Relaxed structures: Ga2B5P6Sb

One point defect at a time was put into Ga2B5P6Sb: B vacancy (site 5 of 5); P vacancy (site 1 of 6); Sb-on-Ga antisite (3-fold site). The perfect cell has 42 atoms. Its lattice was held, and the atoms relaxed.

Ga2B5P6Sb (R3m), relaxed in r2SCAN+D3(BJ)-ATM:
{"group": "R3m", "cell": {"a": 3.451, "c": 60.081}, "sites": [["B", "3a", 0, 0, 0.1373], ["B", "3a", 0, 0, 0.2866], ["B", "3a", 0, 0, 0.4277], ["B", "3a", 0, 0, 0.5775], ["B", "3a", 0, 0, 0.718], ["Ga", "3a", 0, 0, 0.0024], ["Ga", "3a", 0, 0, 0.8531], ["P", "3a", 0, 0, 0.0411], ["P", "3a", 0, 0, 0.1699], ["P", "3a", 0, 0, 0.3192], ["P", "3a", 0, 0, 0.4603], ["P", "3a", 0, 0, 0.6096], ["P", "3a", 0, 0, 0.7507], ["Sb", "3a", 0, 0, 0.8965]]}

A neutral Sb-on-Ga antisite (3-fold site) in Ga2B5P6Sb (R3m), 42-atom cell, relaxed in r2SCAN:
42
Lattice="5.1939 2.9987 0 5.1939 -2.9987 0 0 1.9991 -20.0856" pbc="T T T"
P 3.462 0.148 -19.267
P 6.926 0.148 -19.267
P 5.194 3.165 -19.286
B 3.462 0.238 -17.321
B 6.926 0.238 -17.321
B 5.194 3.249 -17.344
P 1.737 1.25 -16.696
P 8.65 1.25 -16.696
P 5.194 1.293 -16.747
B 5.194 1.442 -14.859
B 1.735 1.362 -14.768
B 8.653 1.362 -14.768
Sb 5.194 -0.527 -14.074
Sb 3.476 2.356 -13.885
Sb 6.912 2.356 -13.885
Sb 5.194 -1.458 -11.355
Ga 3.504 1.705 -11.281
Ga 6.883 1.705 -11.281
P 3.414 -0.279 -10.186
P 6.973 -0.279 -10.186
P 5.194 2.553 -10.005
B 3.473 -0.228 -8.21
B 6.915 -0.228 -8.21
B 5.194 2.738 -8.103
P 1.732 0.786 -7.581
P 5.194 0.776 -7.555
P 8.656 0.786 -7.581
B 1.739 0.845 -5.628
B 5.194 0.822 -5.613
B 8.649 0.845 -5.628
P 5.194 -1.14 -5.015
P 3.463 1.861 -5.02
P 6.925 1.861 -5.02
B 5.194 -1.084 -3.068
B 3.463 1.92 -3.069
B 6.925 1.92 -3.069
P 3.463 -0.061 -2.467
P 6.925 -0.061 -2.467
P 5.194 2.94 -2.471
Ga 5.194 -2.853 -0.171
Ga 3.463 0.132 -0.158
Ga 6.924 0.132 -0.158

A neutral Sb-on-Ga antisite (3-fold site) in Ga2B5P6Sb (R3m), 42-atom cell, relaxed in PBEsol (doubtful: the cell's symmetry or starting geometry may have kept it from a lower structure):
42
Lattice="5.1609 2.9796 0 5.1609 -2.9796 0 0 1.9864 -20.0451" pbc="T T T"
P 3.45 -0.002 -19.238
P 6.872 -0.002 -19.238
P 5.161 2.994 -19.239
B 3.451 0 -17.305
B 6.871 0 -17.305
B 5.161 2.997 -17.306
P 1.745 0.985 -16.704
P 5.161 1.029 -16.705
P 8.577 0.985 -16.704
B 1.773 0.972 -14.788
B 8.549 0.972 -14.788
B 5.161 1.065 -14.791
Sb 5.161 -0.981 -14.229
Sb 3.441 1.995 -13.838
Sb 6.881 1.995 -13.838
Sb 5.161 -1.008 -11.304
Ga 3.44 1.979 -11.223
Ga 6.881 1.979 -11.223
P 3.362 0.038 -10.06
P 6.96 0.038 -10.06
P 5.161 2.875 -10.054
B 3.434 -0.001 -8.117
B 6.887 -0.001 -8.117
B 5.161 2.966 -8.114
P 1.716 0.99 -7.535
P 5.161 0.984 -7.534
P 8.605 0.99 -7.535
B 1.716 0.992 -5.591
B 5.161 0.984 -5.591
B 8.606 0.992 -5.591
P 5.161 -0.995 -5.002
P 3.439 1.983 -5.011
P 6.882 1.983 -5.011
B 5.161 -0.994 -3.061
B 3.44 1.984 -3.067
B 6.882 1.984 -3.067
P 3.44 -0.001 -2.482
P 6.881 -0.001 -2.482
P 5.161 2.978 -2.496
Ga 3.44 0.004 -0.181
Ga 6.882 0.004 -0.181
Ga 5.161 2.983 -0.208

A neutral Sb-on-Ga antisite (3-fold site) in Ga2B5P6Sb (R3m), 42-atom cell, relaxed in r2SCAN+D3(BJ)-ATM:
42
Lattice="5.1761 2.9884 0 5.1761 -2.9884 0 0 1.9923 -20.0271" pbc="T T T"
P 3.45 0.154 -19.207
P 6.903 0.154 -19.207
P 5.176 3.161 -19.227
B 3.45 0.247 -17.266
B 6.903 0.247 -17.266
B 5.176 3.248 -17.29
P 5.176 1.298 -16.696
P 1.731 1.255 -16.644
P 8.622 1.255 -16.644
B 5.176 1.454 -14.815
B 1.728 1.373 -14.721
B 8.624 1.373 -14.721
Sb 5.176 -0.507 -14.021
Sb 3.463 2.363 -13.839
Sb 6.889 2.363 -13.839
Sb 5.176 -1.472 -11.329
Ga 3.494 1.68 -11.255
Ga 6.859 1.68 -11.255
P 3.402 -0.296 -10.159
P 6.95 -0.296 -10.159
P 5.176 2.526 -9.978
B 3.461 -0.234 -8.188
B 6.891 -0.234 -8.188
B 5.176 2.724 -8.08
P 1.726 0.777 -7.562
P 8.626 0.777 -7.562
P 5.176 0.767 -7.536
B 1.733 0.837 -5.613
B 5.176 0.814 -5.598
B 8.619 0.837 -5.613
P 5.176 -1.141 -5.003
P 3.451 1.85 -5.007
P 6.901 1.85 -5.007
B 5.176 -1.083 -3.059
B 3.451 1.911 -3.06
B 6.901 1.911 -3.06
P 3.451 -0.064 -2.461
P 6.901 -0.064 -2.461
P 5.176 2.927 -2.464
Ga 5.176 -2.836 -0.172
Ga 3.451 0.138 -0.16
Ga 6.901 0.138 -0.16
